Relaxed structures: CsCdCl2Br

In CsCdCl2Br, every Cs atom was replaced by K or Rb. Each began in the structure of CsCdCl2Br, and the atoms and the lattice relaxed within its symmetry.

CsCdCl2Br (P4/mmm), relaxed in HSE06 (VASP):
{"group": "P4/mmm", "cell": {"a": 5.299, "c": 5.559}, "sites": [["Br", "1c", 0.5, 0.5, 0], ["Cd", "1d", 0.5, 0.5, 0.5], ["Cl", "2e", 0, 0.5, 0.5], ["Cs", "1a", 0, 0, 0]]}

CsCdCl2Br (P4/mmm), relaxed in LDA (Quantum ESPRESSO):
{"group": "P4/mmm", "cell": {"a": 5.125, "c": 5.359}, "sites": [["Br", "1c", 0.5, 0.5, 0], ["Cd", "1d", 0.5, 0.5, 0.5], ["Cl", "2e", 0, 0.5, 0.5], ["Cs", "1a", 0, 0, 0]]}

CsCdCl2Br (P4/mmm), relaxed in CAM-B3LYP (VASP):
{"group": "P4/mmm", "cell": {"a": 5.308, "c": 5.571}, "sites": [["Br", "1c", 0.5, 0.5, 0], ["Cd", "1d", 0.5, 0.5, 0.5], ["Cl", "2e", 0, 0.5, 0.5], ["Cs", "1a", 0, 0, 0]]}

CsCdCl2Br (P4/mmm), relaxed in BLYP (SIESTA):
{"group": "P4/mmm", "cell": {"a": 5.458, "c": 5.725}, "sites": [["Br", "1c", 0.5, 0.5, 0], ["Cd", "1d", 0.5, 0.5, 0.5], ["Cl", "2e", 0, 0.5, 0.5], ["Cs", "1a", 0, 0, 0]]}

KCdCl2Br (P4/mmm), unstable to distortion according to a learned potential, relaxed in PBEsol (VASP):
{"group": "P4/mmm", "cell": {"a": 5.152, "c": 5.46}, "sites": [["Br", "1c", 0.5, 0.5, 0], ["Cd", "1d", 0.5, 0.5, 0.5], ["Cl", "2e", 0, 0.5, 0.5], ["K", "1a", 0, 0, 0]]}

KCdCl2Br (P4/mmm), unstable to distortion according to a learned potential, relaxed in BLYP (SIESTA):
{"group": "P4/mmm", "cell": {"a": 5.356, "c": 5.698}, "sites": [["Br", "1c", 0.5, 0.5, 0], ["Cd", "1d", 0.5, 0.5, 0.5], ["Cl", "2e", 0, 0.5, 0.5], ["K", "1a", 0, 0, 0]]}

RbCdCl2Br (P4/mmm), unstable to distortion according to a learned potential, relaxed in PBEsol (VASP):
{"group": "P4/mmm", "cell": {"a": 5.179, "c": 5.46}, "sites": [["Br", "1c", 0.5, 0.5, 0], ["Cd", "1d", 0.5, 0.5, 0.5], ["Cl", "2e", 0, 0.5, 0.5], ["Rb", "1a", 0, 0, 0]]}

RbCdCl2Br (P4/mmm), unstable to distortion according to a learned potential, relaxed in r2SCAN (VASP):
{"group": "P4/mmm", "cell": {"a": 5.22, "c": 5.509}, "sites": [["Br", "1c", 0.5, 0.5, 0], ["Cd", "1d", 0.5, 0.5, 0.5], ["Cl", "2e", 0, 0.5, 0.5], ["Rb", "1a", 0, 0, 0]]}

RbCdCl2Br (P4/mmm), unstable to distortion according to a learned potential, relaxed in LDA (Quantum ESPRESSO):
{"group": "P4/mmm", "cell": {"a": 5.079, "c": 5.357}, "sites": [["Br", "1c", 0.5, 0.5, 0], ["Cd", "1d", 0.5, 0.5, 0.5], ["Cl", "2e", 0, 0.5, 0.5], ["Rb", "1a", 0, 0, 0]]}

RbCdCl2Br (P4/mmm), unstable to distortion according to a learned potential, relaxed in CAM-B3LYP (VASP):
{"group": "P4/mmm", "cell": {"a": 5.243, "c": 5.558}, "sites": [["Br", "1c", 0.5, 0.5, 0], ["Cd", "1d", 0.5, 0.5, 0.5], ["Cl", "2e", 0, 0.5, 0.5], ["Rb", "1a", 0, 0, 0]]}

RbCdCl2Br (P4/mmm), unstable to distortion according to a learned potential, relaxed in BLYP (SIESTA):
{"group": "P4/mmm", "cell": {"a": 5.396, "c": 5.705}, "sites": [["Br", "1c", 0.5, 0.5, 0], ["Cd", "1d", 0.5, 0.5, 0.5], ["Cl", "2e", 0, 0.5, 0.5], ["Rb", "1a", 0, 0, 0]]}

RbCdCl2Br (P4/mmm), held on the lattice of CsCdCl2Br, relaxed in HSE06 (VASP):
{"group": "P4/mmm", "cell": {"a": 5.3, "c": 5.558}, "sites": [["Br", "1c", 0.5, 0.5, 0], ["Cd", "1d", 0.5, 0.5, 0.5], ["Cl", "2e", 0, 0.5, 0.5], ["Rb", "1a", 0, 0, 0]]}

RbCdCl2Br (P4/mmm), held on the lattice of CsCdCl2Br, relaxed in PBEsol (VASP):
{"group": "P4/mmm", "cell": {"a": 5.225, "c": 5.464}, "sites": [["Br", "1c", 0.5, 0.5, 0], ["Cd", "1d", 0.5, 0.5, 0.5], ["Cl", "2e", 0, 0.5, 0.5], ["Rb", "1a", 0, 0, 0]]}

RbCdCl2Br (P4/mmm), held on the lattice of CsCdCl2Br, relaxed in r2SCAN (VASP):
{"group": "P4/mmm", "cell": {"a": 5.279, "c": 5.519}, "sites": [["Br", "1c", 0.5, 0.5, 0], ["Cd", "1d", 0.5, 0.5, 0.5], ["Cl", "2e", 0, 0.5, 0.5], ["Rb", "1a", 0, 0, 0]]}

RbCdCl2Br (P4/mmm), held on the lattice of CsCdCl2Br, relaxed in BLYP (SIESTA):
{"group": "P4/mmm", "cell": {"a": 5.458, "c": 5.725}, "sites": [["Br", "1c", 0.5, 0.5, 0], ["Cd", "1d", 0.5, 0.5, 0.5], ["Cl", "2e", 0, 0.5, 0.5], ["Rb", "1a", 0, 0, 0]]}
